Trigonal ZrTaV4N6 from first principles

This crystal was built from ZrTaNb4N6 (P3m1; itself made from NbN by substitution) by replacing Nb by V.

Method
The geometry is from PBEsol (VASP, 520 eV cutoff) under symmetry constraints. Values from the machine-learned potential SevenNet-l3i5 follow a separate relaxation.

Computing times, on virtual CPUs of a shared server
Method | k-points | One run
PBEsol (VASP) | 13×13×2 | 5.4 min on 1 CPU
SevenNet-l3i5 | n/a | 1 s on 1 CPU
One run is the wall time to compute the 12-atom cell from scratch, at fixed geometry with those k-points, plus any analysis of its bands, orbitals and charges, which differs between methods.

The density of states is a broadened average over interpolated bands, and can be 20% or more from the value at the Fermi level itself.

Structure
Trigonal, P3m1 (No. 156), with a = 2.857 Å, c = 15.751 Å
N 1a (0, 0, 0.1813), 1a (0, 0, 0.9921), 1a (0, 0, 0.4971), 1a (0, 0, 0.3382), 1a (0, 0, 0.8347), 1a (0, 0, 0.6567)
Zr 1b (1/3, 2/3, 0.0872)
V 1c (2/3, 1/3, 0.2573), 1c (2/3, 1/3, 0.5763), 1b (1/3, 2/3, 0.4174), 1c (2/3, 1/3, 0.9162)
Ta 1b (1/3, 2/3, 0.7456)

Properties
Property | Method and value
Formation energy (eV/atom) | PBEsol gives −1.290, SevenNet-l3i5 gives −1.053
Volume per atom (Å³) | PBEsol gives 9.28, SevenNet-l3i5 gives 9.72
Density of states within 0.4 eV of E_F (states/eV per atom) | PBEsol gives 0.41

It has no band gap in PBEsol, and the states at the Fermi level are mainly V d.

Stability
At 0 K, SevenNet-l3i5 finds it unstable, with imaginary vibration at the zone centre (down to 78i cm⁻¹).